Relaxed structures: Fe2Co2Ni5Au3

In Fe2Co2Ni5Au3, every Ni atom was replaced by Cu, Pd or Pt. Each began in the structure of Fe2Co2Ni5Au3, and the atoms and the lattice relaxed within its symmetry.

Fe2Co2Cu5Au3 (Cm), spin-polarized, relaxed in r2SCAN:
{"group": "Cm", "cell": {"a": 7.42, "b": 7.8, "c": 5.782, "beta": 108.67}, "sites": [["Au", "2a", 0.4968, 0, 0.9878], ["Au", "4b", 0.0856, 0.2433, 0.3409], ["Co", "4b", 0.2424, 0.25, 0.9696], ["Cu", "2a", 0.1582, 0, 0.6709], ["Cu", "2a", 0.1756, 0.5, 0.6671], ["Cu", "2a", 0.3331, 0.5, 0.3324], ["Cu", "2a", 0.3352, 0, 0.3385], ["Cu", "2a", 0.4995, 0.5, 0.9988], ["Fe", "4b", 0.4228, 0.2584, 0.6917]]}

Fe2Co2Pd5Au3 (Cm), spin-polarized, relaxed in r2SCAN:
{"group": "Cm", "cell": {"a": 7.977, "b": 7.65, "c": 6.125, "beta": 109.02}, "sites": [["Au", "2a", 0.4984, 0, 0.9937], ["Au", "4b", 0.0842, 0.2484, 0.3366], ["Co", "4b", 0.2452, 0.2496, 0.9812], ["Fe", "4b", 0.4194, 0.2566, 0.6775], ["Pd", "2a", 0.1687, 0, 0.6762], ["Pd", "2a", 0.1695, 0.5, 0.6764], ["Pd", "2a", 0.3335, 0, 0.3353], ["Pd", "2a", 0.3338, 0.5, 0.3341], ["Pd", "2a", 0.4985, 0.5, 0.9937]]}

Fe2Co2Pt5Au3 (Cm), spin-polarized, relaxed in r2SCAN:
{"group": "Cm", "cell": {"a": 7.97, "b": 7.66, "c": 6.172, "beta": 108.82}, "sites": [["Au", "2a", 0.4984, 0, 0.9948], ["Au", "4b", 0.0841, 0.2499, 0.3358], ["Co", "4b", 0.2451, 0.2497, 0.9807], ["Fe", "4b", 0.4188, 0.2567, 0.676], ["Pt", "2a", 0.169, 0, 0.6785], ["Pt", "2a", 0.1698, 0.5, 0.6772], ["Pt", "2a", 0.333, 0, 0.338], ["Pt", "2a", 0.335, 0.5, 0.3322], ["Pt", "2a", 0.4986, 0.5, 0.9942]]}

Fe2Co2Cu5Au3 (Cm), held on the lattice of Fe2Co2Ni5Au3, spin-polarized, relaxed in PBEsol:
{"group": "Cm", "cell": {"a": 7.24, "b": 7.46, "c": 5.748, "beta": 108.3}, "sites": [["Au", "2a", 0.4967, 0, 0.9882], ["Au", "4b", 0.0853, 0.2432, 0.3396], ["Co", "4b", 0.2423, 0.2501, 0.9697], ["Cu", "2a", 0.1599, 0, 0.6723], ["Cu", "2a", 0.1745, 0.5, 0.6683], ["Cu", "2a", 0.3324, 0.5, 0.3341], ["Cu", "2a", 0.3375, 0, 0.342], ["Cu", "2a", 0.4992, 0.5, 0.9968], ["Fe", "4b", 0.4223, 0.2574, 0.6898]]}

Fe2Co2Cu5Au3 (Cm), held on the lattice of Fe2Co2Ni5Au3, spin-polarized, relaxed in r2SCAN:
{"group": "Cm", "cell": {"a": 7.403, "b": 7.486, "c": 5.792, "beta": 108.61}, "sites": [["Au", "2a", 0.497, 0, 0.9878], ["Au", "4b", 0.0858, 0.2424, 0.3413], ["Co", "4b", 0.2428, 0.2502, 0.971], ["Cu", "2a", 0.1605, 0, 0.6737], ["Cu", "2a", 0.174, 0.5, 0.6682], ["Cu", "2a", 0.3317, 0.5, 0.332], ["Cu", "2a", 0.3367, 0, 0.3383], ["Cu", "2a", 0.4991, 0.5, 0.9979], ["Fe", "4b", 0.422, 0.2591, 0.6887]]}
